Relaxed structures: RuWO5

In RuWO5, one O atom in 20 (next to 2 Ru) was replaced by N or P. All runs used one cell of 28 atoms, in which the atoms and the lattice relaxed.

RuWO5 (Pmma), relaxed in r2SCAN:
{"group": "Pmma", "cell": {"a": 6.882, "b": 3.727, "c": 6.207}, "sites": [["O", "2d", 0, 0.5, 0.5], ["O", "2e", 0.25, 0, 0.6492], ["O", "2f", 0.25, 0.5, 0.9502], ["O", "4i", 0.0529, 0, 0.1769], ["Ru", "2c", 0, 0, 0.5], ["W", "2e", 0.25, 0, 0.962]]}

RuWO5 (Pmma), relaxed in PBEsol:
{"group": "Pmma", "cell": {"a": 6.825, "b": 3.725, "c": 6.208}, "sites": [["O", "2d", 0, 0.5, 0.5], ["O", "2e", 0.25, 0, 0.6457], ["O", "2f", 0.25, 0.5, 0.9508], ["O", "4i", 0.0485, 0, 0.1772], ["Ru", "2c", 0, 0, 0.5], ["W", "2e", 0.25, 0, 0.9579]]}

N substituting for O (next to 2 Ru) in RuWO5 (Pmma), 1 in 20, relaxed in r2SCAN:
{"group": "C2/m", "cell": {"a": 12.399, "b": 7.459, "c": 9.278, "beta": 131.87}, "sites": [["N", "2c", 0, 0, 0.5], ["O", "2d", 0, 0.5, 0.5], ["O", "4i", 0.1489, 0, 0.2483], ["O", "4i", 0.1502, 0.5, 0.2504], ["O", "4i", 0.2494, 0, 0.9991], ["O", "8j", 0.061, 0.2505, 0.9444], ["O", "8j", 0.135, 0.2488, 0.4461], ["O", "8j", 0.2005, 0.2497, 0.7508], ["Ru", "4e", 0.25, 0.25, 0], ["Ru", "4h", 0, 0.2405, 0.5], ["W", "8j", 0.143, 0.2499, 0.2505]]}

N substituting for O (next to 2 Ru) in RuWO5 (Pmma), 1 in 20, relaxed in PBEsol:
{"group": "C2/m", "cell": {"a": 12.422, "b": 7.455, "c": 9.225, "beta": 132.25}, "sites": [["N", "2c", 0, 0, 0.5], ["O", "2d", 0, 0.5, 0.5], ["O", "4i", 0.149, 0, 0.2489], ["O", "4i", 0.1503, 0.5, 0.2504], ["O", "4i", 0.2493, 0, 0.9987], ["O", "8j", 0.0638, 0.2504, 0.9502], ["O", "8j", 0.1376, 0.249, 0.4513], ["O", "8j", 0.1986, 0.2502, 0.7507], ["Ru", "4e", 0.25, 0.25, 0], ["Ru", "4h", 0, 0.2414, 0.5], ["W", "8j", 0.1458, 0.2499, 0.2503]]}

P substituting for O (next to 2 Ru) in RuWO5 (Pmma), 1 in 20, relaxed in r2SCAN:
{"group": "C2/m", "cell": {"a": 12.403, "b": 7.665, "c": 9.276, "beta": 131.82}, "sites": [["O", "2d", 0, 0.5, 0.5], ["O", "4i", 0.1366, 0, 0.2501], ["O", "4i", 0.1612, 0.5, 0.2526], ["O", "4i", 0.241, 0, 0.9822], ["O", "8j", 0.0601, 0.2583, 0.9421], ["O", "8j", 0.1367, 0.2678, 0.447], ["O", "8j", 0.2034, 0.2694, 0.7529], ["P", "2c", 0, 0, 0.5], ["Ru", "4e", 0.25, 0.25, 0], ["Ru", "4h", 0, 0.2651, 0.5], ["W", "8j", 0.1425, 0.2503, 0.2507]]}

P substituting for O (next to 2 Ru) in RuWO5 (Pmma), 1 in 20, relaxed in PBEsol:
{"group": "C2/m", "cell": {"a": 12.443, "b": 7.661, "c": 9.21, "beta": 132.32}, "sites": [["O", "2d", 0, 0.5, 0.5], ["O", "4i", 0.1372, 0, 0.2478], ["O", "4i", 0.1622, 0.5, 0.2541], ["O", "4i", 0.2403, 0, 0.9803], ["O", "8j", 0.0633, 0.2579, 0.949], ["O", "8j", 0.1392, 0.2656, 0.4522], ["O", "8j", 0.2011, 0.2701, 0.7526], ["P", "2c", 0, 0, 0.5], ["Ru", "4e", 0.25, 0.25, 0], ["Ru", "4h", 0, 0.2662, 0.5], ["W", "8j", 0.1457, 0.2498, 0.25]]}
